Relaxed structures: Lu2In2GaN5

In Lu2In2GaN5, every In atom was replaced by Al or Y. Each began in the structure of Lu2In2GaN5, and the atoms and the lattice relaxed within its symmetry.

Lu2In2GaN5 (R-3m), relaxed in AM05 (VASP):
{"group": "R-3m", "cell": {"a": 3.285, "c": 39.05}, "sites": [["Ga", "3a", 0, 0, 0], ["In", "6c", 0, 0, 0.2011], ["Lu", "6c", 0, 0, 0.397], ["N", "3b", 0, 0, 0.5], ["N", "6c", 0, 0, 0.0976], ["N", "6c", 0, 0, 0.3037]]}

Lu2In2GaN5 (R-3m), relaxed in OFR2 (VASP):
{"group": "R-3m", "cell": {"a": 3.289, "c": 39.11}, "sites": [["Ga", "3a", 0, 0, 0], ["In", "6c", 0, 0, 0.2011], ["Lu", "6c", 0, 0, 0.397], ["N", "3b", 0, 0, 0.5], ["N", "6c", 0, 0, 0.0976], ["N", "6c", 0, 0, 0.3037]]}

Lu2In2GaN5 (R-3m), relaxed in r2SCAN+D3(BJ) (our DFT code):
{"group": "R-3m", "cell": {"a": 3.279, "c": 39.107}, "sites": [["Ga", "3a", 0, 0, 0], ["In", "6c", 0, 0, 0.201], ["Lu", "6c", 0, 0, 0.3971], ["N", "3b", 0, 0, 0.5], ["N", "6c", 0, 0, 0.0979], ["N", "6c", 0, 0, 0.3037]]}

Lu2In2GaN5 (R-3m), relaxed in PBE0 (our DFT code):
{"group": "R-3m", "cell": {"a": 3.286, "c": 39.23}, "sites": [["Ga", "3a", 0, 0, 0], ["In", "6c", 0, 0, 0.2008], ["Lu", "6c", 0, 0, 0.3973], ["N", "3b", 0, 0, 0.5], ["N", "6c", 0, 0, 0.0983], ["N", "6c", 0, 0, 0.3038]]}

Lu2In2GaN5 (R-3m), relaxed in HSE06 (our DFT code):
{"group": "R-3m", "cell": {"a": 3.287, "c": 39.235}, "sites": [["Ga", "3a", 0, 0, 0], ["In", "6c", 0, 0, 0.2008], ["Lu", "6c", 0, 0, 0.3973], ["N", "3b", 0, 0, 0.5], ["N", "6c", 0, 0, 0.0983], ["N", "6c", 0, 0, 0.3038]]}

Lu2Al2GaN5 (R-3m), relaxed in PBEsol (our DFT code):
{"group": "R-3m", "cell": {"a": 3.112, "c": 37.42}, "sites": [["Al", "6c", 0, 0, 0.1975], ["Ga", "3a", 0, 0, 0], ["Lu", "6c", 0, 0, 0.4017], ["N", "3b", 0, 0, 0.5], ["N", "6c", 0, 0, 0.106], ["N", "6c", 0, 0, 0.3019]]}

Lu2Al2GaN5 (R-3m), relaxed in PBE0 (our DFT code):
{"group": "R-3m", "cell": {"a": 3.117, "c": 37.56}, "sites": [["Al", "6c", 0, 0, 0.1973], ["Ga", "3a", 0, 0, 0], ["Lu", "6c", 0, 0, 0.4018], ["N", "3b", 0, 0, 0.5], ["N", "6c", 0, 0, 0.1063], ["N", "6c", 0, 0, 0.3021]]}

Lu2Al2GaN5 (R-3m), relaxed in HSE06 (our DFT code):
{"group": "R-3m", "cell": {"a": 3.117, "c": 37.558}, "sites": [["Al", "6c", 0, 0, 0.1973], ["Ga", "3a", 0, 0, 0], ["Lu", "6c", 0, 0, 0.4019], ["N", "3b", 0, 0, 0.5], ["N", "6c", 0, 0, 0.1063], ["N", "6c", 0, 0, 0.302]]}

Lu2Al2GaN5 (R-3m), relaxed in optB88-vdW (CP2K):
{"group": "R-3m", "cell": {"a": 3.14, "c": 37.793}, "sites": [["Al", "6c", 0, 0, 0.1976], ["Ga", "3a", 0, 0, 0], ["Lu", "6c", 0, 0, 0.4017], ["N", "3b", 0, 0, 0.5], ["N", "6c", 0, 0, 0.1061], ["N", "6c", 0, 0, 0.3017]]}

Lu2Y2GaN5 (R-3m), relaxed in PBEsol (our DFT code):
{"group": "R-3m", "cell": {"a": 3.332, "c": 39.989}, "sites": [["Ga", "3a", 0, 0, 0], ["Lu", "6c", 0, 0, 0.3947], ["N", "3b", 0, 0, 0.5], ["N", "6c", 0, 0, 0.0954], ["N", "6c", 0, 0, 0.3045], ["Y", "6c", 0, 0, 0.2023]]}

Lu2Y2GaN5 (R-3m), relaxed in AM05 (VASP):
{"group": "R-3m", "cell": {"a": 3.333, "c": 40.006}, "sites": [["Ga", "3a", 0, 0, 0], ["Lu", "6c", 0, 0, 0.3947], ["N", "3b", 0, 0, 0.5], ["N", "6c", 0, 0, 0.0955], ["N", "6c", 0, 0, 0.3046], ["Y", "6c", 0, 0, 0.2022]]}

Lu2Y2GaN5 (R-3m), relaxed in OFR2 (VASP):
{"group": "R-3m", "cell": {"a": 3.338, "c": 40.052}, "sites": [["Ga", "3a", 0, 0, 0], ["Lu", "6c", 0, 0, 0.3947], ["N", "3b", 0, 0, 0.5], ["N", "6c", 0, 0, 0.0954], ["N", "6c", 0, 0, 0.3046], ["Y", "6c", 0, 0, 0.2023]]}

Lu2Y2GaN5 (R-3m), relaxed in r2SCAN+D3(BJ) (our DFT code):
{"group": "R-3m", "cell": {"a": 3.338, "c": 40.143}, "sites": [["Ga", "3a", 0, 0, 0], ["Lu", "6c", 0, 0, 0.3946], ["N", "3b", 0, 0, 0.5], ["N", "6c", 0, 0, 0.0953], ["N", "6c", 0, 0, 0.3047], ["Y", "6c", 0, 0, 0.2023]]}

Lu2Y2GaN5 (R-3m), relaxed in PBE0 (our DFT code):
{"group": "R-3m", "cell": {"a": 3.348, "c": 40.295}, "sites": [["Ga", "3a", 0, 0, 0], ["Lu", "6c", 0, 0, 0.3948], ["N", "3b", 0, 0, 0.5], ["N", "6c", 0, 0, 0.0958], ["N", "6c", 0, 0, 0.3047], ["Y", "6c", 0, 0, 0.2022]]}

Lu2Y2GaN5 (R-3m), relaxed in HSE06 (our DFT code):
{"group": "R-3m", "cell": {"a": 3.348, "c": 40.293}, "sites": [["Ga", "3a", 0, 0, 0], ["Lu", "6c", 0, 0, 0.3948], ["N", "3b", 0, 0, 0.5], ["N", "6c", 0, 0, 0.0958], ["N", "6c", 0, 0, 0.3047], ["Y", "6c", 0, 0, 0.2021]]}

Lu2Y2GaN5 (R-3m), held on the lattice of Lu2In2GaN5, relaxed in r2SCAN (our DFT code):
{"group": "R-3m", "cell": {"a": 3.29, "c": 39.251}, "sites": [["Ga", "3a", 0, 0, 0], ["Lu", "6c", 0, 0, 0.3943], ["N", "3b", 0, 0, 0.5], ["N", "6c", 0, 0, 0.0951], ["N", "6c", 0, 0, 0.305], ["Y", "6c", 0, 0, 0.2024]]}

Lu2Y2GaN5 (R-3m), held on the lattice of Lu2In2GaN5, relaxed in PBEsol (our DFT code):
{"group": "R-3m", "cell": {"a": 3.283, "c": 39.032}, "sites": [["Ga", "3a", 0, 0, 0], ["Lu", "6c", 0, 0, 0.3944], ["N", "3b", 0, 0, 0.5], ["N", "6c", 0, 0, 0.0951], ["N", "6c", 0, 0, 0.3048], ["Y", "6c", 0, 0, 0.2024]]}

Lu2Y2GaN5 (R-3m), held on the lattice of Lu2In2GaN5, relaxed in PBE0 (our DFT code):
{"group": "R-3m", "cell": {"a": 3.286, "c": 39.23}, "sites": [["Ga", "3a", 0, 0, 0], ["Lu", "6c", 0, 0, 0.3945], ["N", "3b", 0, 0, 0.5], ["N", "6c", 0, 0, 0.0955], ["N", "6c", 0, 0, 0.3051], ["Y", "6c", 0, 0, 0.2023]]}

Lu2Y2GaN5 (R-3m), held on the lattice of Lu2In2GaN5, relaxed in HSE06 (our DFT code):
{"group": "R-3m", "cell": {"a": 3.287, "c": 39.235}, "sites": [["Ga", "3a", 0, 0, 0], ["Lu", "6c", 0, 0, 0.3945], ["N", "3b", 0, 0, 0.5], ["N", "6c", 0, 0, 0.0955], ["N", "6c", 0, 0, 0.3051], ["Y", "6c", 0, 0, 0.2023]]}
